Relaxed structures: TiBiAl2O6

In TiBiAl2O6, one Ti atom in 4 was replaced by Zr, Ru or Hf. All runs used one cell of 40 atoms, in which the atoms and the lattice relaxed.

Zr substituting for Ti in TiBiAl2O6 (R3), 1 in 4, spin-polarized, relaxed in r2SCAN:
{"group": "R3", "cell": {"a": 10.442, "c": 13.222}, "sites": [["Al", "3a", 0, 0, 0.2192], ["Al", "3a", 0, 0, 0.7171], ["Al", "9b", 0.0021, 0.5003, 0.2183], ["Al", "9b", 0.1686, 0.3384, 0.0471], ["Bi", "3a", 0, 0, 0.4853], ["Bi", "9b", 0.1662, 0.3363, 0.8173], ["O", "9b", 0.0021, 0.8028, 0.9583], ["O", "9b", 0.0057, 0.7233, 0.4552], ["O", "9b", 0.0062, 0.3041, 0.9549], ["O", "9b", 0.0107, 0.2243, 0.4522], ["O", "9b", 0.0261, 0.8638, 0.6263], ["O", "9b", 0.0487, 0.1575, 0.1154], ["O", "9b", 0.1699, 0.0529, 0.7928], ["O", "9b", 0.1699, 0.1384, 0.2888], ["Ti", "9b", 0.1637, 0.8269, 0.3407], ["Zr", "3a", 0, 0, 0.9923]]}

Zr substituting for Ti in TiBiAl2O6 (R3), 1 in 4, spin-polarized, relaxed in PBEsol:
{"group": "R3", "cell": {"a": 10.42, "c": 13.243}, "sites": [["Al", "3a", 0, 0, 0.2202], ["Al", "3a", 0, 0, 0.7145], ["Al", "9b", 0.0034, 0.5005, 0.2192], ["Al", "9b", 0.1686, 0.8301, 0.0463], ["Bi", "3a", 0, 0, 0.4829], ["Bi", "9b", 0.1678, 0.3369, 0.8146], ["O", "9b", 0.0019, 0.8042, 0.9581], ["O", "9b", 0.0049, 0.308, 0.9574], ["O", "9b", 0.0082, 0.2231, 0.4536], ["O", "9b", 0.0097, 0.7247, 0.4531], ["O", "9b", 0.0234, 0.8609, 0.6261], ["O", "9b", 0.0508, 0.1579, 0.116], ["O", "9b", 0.1703, 0.1419, 0.2895], ["O", "9b", 0.1716, 0.0531, 0.7912], ["Ti", "9b", 0.1679, 0.8317, 0.343], ["Zr", "3a", 0, 0, 0.9939]]}

Zr substituting for Ti in TiBiAl2O6 (R3), 1 in 4, spin-polarized, relaxed in HSE06:
{"group": "R3", "cell": {"a": 10.408, "c": 13.332}, "sites": [["Al", "3a", 0, 0, 0.2188], ["Al", "3a", 0, 0, 0.715], ["Al", "9b", 0.0045, 0.5016, 0.22], ["Al", "9b", 0.1661, 0.3371, 0.0457], ["Bi", "3a", 0, 0, 0.468], ["Bi", "9b", 0.1656, 0.3339, 0.8175], ["O", "9b", 0.0038, 0.8057, 0.9578], ["O", "9b", 0.0044, 0.7268, 0.4545], ["O", "9b", 0.0059, 0.3084, 0.9541], ["O", "9b", 0.0117, 0.227, 0.4508], ["O", "9b", 0.0255, 0.8531, 0.6356], ["O", "9b", 0.0461, 0.1572, 0.1139], ["O", "9b", 0.1709, 0.0545, 0.7939], ["O", "9b", 0.1736, 0.1437, 0.2844], ["Ti", "9b", 0.1614, 0.8232, 0.3449], ["Zr", "3a", 0, 0, 0.9942]]}

Ru substituting for Ti in TiBiAl2O6 (R3), 1 in 4, spin-polarized, relaxed in r2SCAN:
{"group": "R3", "cell": {"a": 10.371, "c": 13.355}, "sites": [["Al", "3a", 0, 0, 0.2179], ["Al", "3a", 0, 0, 0.7108], ["Al", "9b", 0.0009, 0.5019, 0.2204], ["Al", "9b", 0.0049, 0.5009, 0.7131], ["Bi", "3a", 0, 0, 0.4848], ["Bi", "9b", 0.0074, 0.5053, 0.485], ["O", "9b", 0.0024, 0.311, 0.9559], ["O", "9b", 0.0045, 0.7221, 0.4527], ["O", "9b", 0.0063, 0.8018, 0.9543], ["O", "9b", 0.0101, 0.2241, 0.4497], ["O", "9b", 0.0214, 0.861, 0.6218], ["O", "9b", 0.0443, 0.1618, 0.1239], ["O", "9b", 0.1666, 0.1458, 0.2924], ["O", "9b", 0.1775, 0.0618, 0.7829], ["Ru", "3a", 0, 0, 0.0179], ["Ti", "9b", 0.0069, 0.5054, 0.0092]]}

Ru substituting for Ti in TiBiAl2O6 (R3), 1 in 4, spin-polarized, relaxed in PBEsol:
{"group": "R3", "cell": {"a": 10.349, "c": 13.348}, "sites": [["Al", "3a", 0, 0, 0.2189], ["Al", "3a", 0, 0, 0.7106], ["Al", "9b", 0.0004, 0.5012, 0.2206], ["Al", "9b", 0.0045, 0.5007, 0.7119], ["Bi", "3a", 0, 0, 0.4829], ["Bi", "9b", 0.0063, 0.5051, 0.4835], ["O", "9b", 0.0023, 0.313, 0.9566], ["O", "9b", 0.0054, 0.7227, 0.4525], ["O", "9b", 0.006, 0.8048, 0.9547], ["O", "9b", 0.0104, 0.2243, 0.45], ["O", "9b", 0.0197, 0.8587, 0.6228], ["O", "9b", 0.0446, 0.161, 0.1235], ["O", "9b", 0.1671, 0.1467, 0.293], ["O", "9b", 0.1776, 0.0613, 0.7832], ["Ru", "3a", 0, 0, 0.0187], ["Ti", "9b", 0.0049, 0.504, 0.0094]]}

Ru substituting for Ti in TiBiAl2O6 (R3), 1 in 4, spin-polarized, relaxed in HSE06:
{"group": "R3", "cell": {"a": 10.347, "c": 13.351}, "sites": [["Al", "3a", 0, 0, 0.2177], ["Al", "3a", 0, 0, 0.7108], ["Al", "9b", 0.0009, 0.5018, 0.2206], ["Al", "9b", 0.0053, 0.501, 0.7132], ["Bi", "3a", 0, 0, 0.4853], ["Bi", "9b", 0.0067, 0.5049, 0.4864], ["O", "9b", 0.0025, 0.3116, 0.9556], ["O", "9b", 0.0051, 0.7223, 0.4521], ["O", "9b", 0.0063, 0.8023, 0.9539], ["O", "9b", 0.0102, 0.2239, 0.4495], ["O", "9b", 0.0202, 0.8601, 0.6213], ["O", "9b", 0.0441, 0.1619, 0.1239], ["O", "9b", 0.1673, 0.1463, 0.2919], ["O", "9b", 0.1776, 0.0613, 0.7825], ["Ru", "3a", 0, 0, 0.0186], ["Ti", "9b", 0.0066, 0.5054, 0.0103]]}

Hf substituting for Ti in TiBiAl2O6 (R3), 1 in 4, spin-polarized, relaxed in r2SCAN:
{"group": "R3", "cell": {"a": 10.435, "c": 13.26}, "sites": [["Al", "3a", 0, 0, 0.2206], ["Al", "3a", 0, 0, 0.7161], ["Al", "9b", 0.0018, 0.5001, 0.2181], ["Al", "9b", 0.1679, 0.3382, 0.0472], ["Bi", "3a", 0, 0, 0.4849], ["Bi", "9b", 0.1648, 0.3345, 0.8178], ["Hf", "3a", 0, 0, 0.9969], ["O", "9b", 0.0019, 0.8054, 0.9579], ["O", "9b", 0.0047, 0.7223, 0.4554], ["O", "9b", 0.0065, 0.3041, 0.9544], ["O", "9b", 0.0111, 0.2248, 0.4519], ["O", "9b", 0.0263, 0.8637, 0.6256], ["O", "9b", 0.0479, 0.1573, 0.1159], ["O", "9b", 0.1702, 0.1389, 0.2892], ["O", "9b", 0.1706, 0.054, 0.7911], ["Ti", "9b", 0.1627, 0.8257, 0.3412]]}

Hf substituting for Ti in TiBiAl2O6 (R3), 1 in 4, spin-polarized, relaxed in PBEsol:
{"group": "R3", "cell": {"a": 10.414, "c": 13.272}, "sites": [["Al", "3a", 0, 0, 0.2215], ["Al", "3a", 0, 0, 0.7137], ["Al", "9b", 0.0031, 0.5002, 0.2191], ["Al", "9b", 0.1687, 0.8302, 0.0463], ["Bi", "3a", 0, 0, 0.4833], ["Bi", "9b", 0.1673, 0.336, 0.8148], ["Hf", "3a", 0, 0, 0.9976], ["O", "9b", 0.0015, 0.8066, 0.9577], ["O", "9b", 0.005, 0.3083, 0.9575], ["O", "9b", 0.0079, 0.2231, 0.4538], ["O", "9b", 0.0098, 0.7243, 0.4528], ["O", "9b", 0.024, 0.861, 0.6256], ["O", "9b", 0.0507, 0.1579, 0.1165], ["O", "9b", 0.1709, 0.1423, 0.2895], ["O", "9b", 0.1721, 0.0536, 0.7899], ["Ti", "9b", 0.1679, 0.3363, 0.3431]]}

Hf substituting for Ti in TiBiAl2O6 (R3), 1 in 4, spin-polarized, relaxed in HSE06:
{"group": "R3", "cell": {"a": 10.405, "c": 13.356}, "sites": [["Al", "3a", 0, 0, 0.22], ["Al", "3a", 0, 0, 0.7146], ["Al", "9b", 0.0041, 0.5013, 0.2199], ["Al", "9b", 0.1661, 0.3371, 0.0458], ["Bi", "3a", 0, 0, 0.4683], ["Bi", "9b", 0.0002, 0.4987, 0.4846], ["Hf", "3a", 0, 0, 0.9973], ["O", "9b", 0.0038, 0.8075, 0.9572], ["O", "9b", 0.0046, 0.7267, 0.4542], ["O", "9b", 0.006, 0.3086, 0.954], ["O", "9b", 0.0116, 0.227, 0.4508], ["O", "9b", 0.0256, 0.8527, 0.6353], ["O", "9b", 0.0463, 0.1574, 0.1143], ["O", "9b", 0.1712, 0.0545, 0.793], ["O", "9b", 0.1739, 0.1438, 0.2845], ["Ti", "9b", 0.1615, 0.8233, 0.3449]]}
